Relaxed structures: Fe7Co

In Fe7Co, every Fe atom was replaced by Mn, Cu or Ru. Each began in the structure of Fe7Co, and the atoms and the lattice relaxed within its symmetry.

Cu7Co (Pmmm), held on the lattice of Fe7Co, spin-polarized, relaxed in PBE (VASP):
{"group": "Pmmm", "cell": {"a": 2.437, "b": 3.627, "c": 9.758}, "sites": [["Co", "1h", 0.5, 0.5, 0.5], ["Cu", "1f", 0.5, 0.5, 0], ["Cu", "2q", 0, 0, 0.1255], ["Cu", "2q", 0, 0, 0.3765], ["Cu", "2t", 0.5, 0.5, 0.2508]]}
